Relaxed structures: Al3PAs2

Biaxial strain was applied to Al3PAs2 in the (0001) plane. Positive strain is tensile. Indices refer to the conventional cell of the ordered crystal (P3m1). On the cubic axes of the simpler crystal in which P and As aren't told apart, (0001) is of the type {111}. The atoms and the rest of the lattice relaxed, so that the only stress is the imposed one.

Al3PAs2 (P3m1), -2.4% biaxial strain in the (0001) plane, relaxed in PBEsol (VASP):
{"group": "P3m1", "cell": {"a": 3.872, "c": 9.849}, "sites": [["Al", "1a", 0, 0, 0.0086], ["Al", "1b", "1/3", "2/3", 0.3287], ["Al", "1c", "2/3", "1/3", 0.6687], ["As", "1b", "1/3", "2/3", 0.5776], ["As", "1c", "2/3", "1/3", 0.9174], ["P", "1a", 0, 0, 0.249]]}

Al3PAs2 (P3m1), -1.2% biaxial strain in the (0001) plane, relaxed in PBEsol (VASP):
{"group": "P3m1", "cell": {"a": 3.919, "c": 9.782}, "sites": [["Al", "1a", 0, 0, 0.0076], ["Al", "1b", "1/3", "2/3", 0.3277], ["Al", "1c", "2/3", "1/3", 0.6677], ["As", "1b", "1/3", "2/3", 0.5787], ["As", "1c", "2/3", "1/3", 0.9184], ["P", "1a", 0, 0, 0.2499]]}

Al3PAs2 (P3m1), +1.2% biaxial strain in the (0001) plane, relaxed in PBEsol (VASP):
{"group": "P3m1", "cell": {"a": 4.015, "c": 9.654}, "sites": [["Al", "1a", 0, 0, 0.0057], ["Al", "1b", "1/3", "2/3", 0.3259], ["Al", "1c", "2/3", "1/3", 0.6658], ["As", "1b", "1/3", "2/3", 0.5807], ["As", "1c", "2/3", "1/3", 0.9204], ["P", "1a", 0, 0, 0.2515]]}

Al3PAs2 (P3m1), +2.4% biaxial strain in the (0001) plane, relaxed in PBEsol (VASP):
{"group": "P3m1", "cell": {"a": 4.062, "c": 9.595}, "sites": [["Al", "1a", 0, 0, 0.0048], ["Al", "1b", "1/3", "2/3", 0.3251], ["Al", "1c", "2/3", "1/3", 0.6649], ["As", "1b", "1/3", "2/3", 0.5817], ["As", "1c", "2/3", "1/3", 0.9213], ["P", "1a", 0, 0, 0.2522]]}

Al3PAs2 (P3m1), +2.4% biaxial strain in the (0001) plane, other dimensions held, relaxed in PBEsol (VASP):
{"group": "P3m1", "cell": {"a": 4.062, "c": 9.717}, "sites": [["Al", "1a", 0, 0, 0.0055], ["Al", "1b", "1/3", "2/3", 0.3258], ["Al", "1c", "2/3", "1/3", 0.6656], ["As", "1b", "1/3", "2/3", 0.5811], ["As", "1c", "2/3", "1/3", 0.9207], ["P", "1a", 0, 0, 0.2514]]}
